Crystal record: Sc2TaNbO8 (P-1)

Sc2TaNbO8 was built from YTaO4 (Pc; itself made from HfO2 by substitution) by replacing Y by Sc, then making a 2 + 2 superlattice of Ta and Nb (001) planes (on the ordered crystal's own axes).

We optimised the atoms and lattice with plane-wave LDA in GPAW, keeping the symmetry. We then ran the hybrid HSE03 (VASP) on the result. For comparison we relaxed it with the machine-learned potential MACE-MPA-0.

Computing times, on virtual CPUs of a shared server
Method | k-points | One run
LDA (GPAW) | 5×4×2 | 34 min on 8 CPUs
HSE03 (VASP) | 3×2×1 | not given
MACE-MPA-0 | n/a | under 1 s on 1 CPU
One run is the wall time to compute the 24-atom cell from scratch, at fixed geometry with those k-points, plus any analysis of its bands, orbitals and charges, which differs between methods.

data_Sc2TaNbO8
_symmetry_space_group_name_H-M 'P-1'
_symmetry_Int_Tables_number 2
_cell_length_a 4.758
_cell_length_b 5.593
_cell_length_c 10.047
_cell_angle_alpha 90.02
_cell_angle_beta 91.25
_cell_angle_gamma 90.03
loop_
_atom_site_label
_atom_site_fract_x
_atom_site_fract_y
_atom_site_fract_z
O1 0.7651 0.113 0.2033
O2 0.2363 0.8884 0.2957
O3 0.2815 0.6058 0.0307
O4 0.2804 0.6048 0.532
O5 0.2828 0.3951 0.2807
O6 0.279 0.3943 0.7823
O7 0.2364 0.1131 0.0458
O8 0.2347 0.1118 0.5467
Sc1 0.0024 0.1802 0.3755
Sc2 0.0023 0.8169 0.1254
Nb1 0.5021 0.3132 0.124
Ta1 0.4987 0.3205 0.626

At 0 K, MACE-MPA-0 finds no imaginary vibration in a supercell of 48 atoms.

Property | LDA | HSE03 | MACE-MPA-0
Band gap (eV) | 3.83 | 5.16 | n/a
Formation energy (eV/atom) | −3.538 | n/a | −3.279
Volume per atom (Å³) | 11.14 | n/a | 12.02
Bulk modulus (GPa) | n/a | n/a | 162

In LDA the valence edge is mainly O p; the conduction edge is mainly Nb d.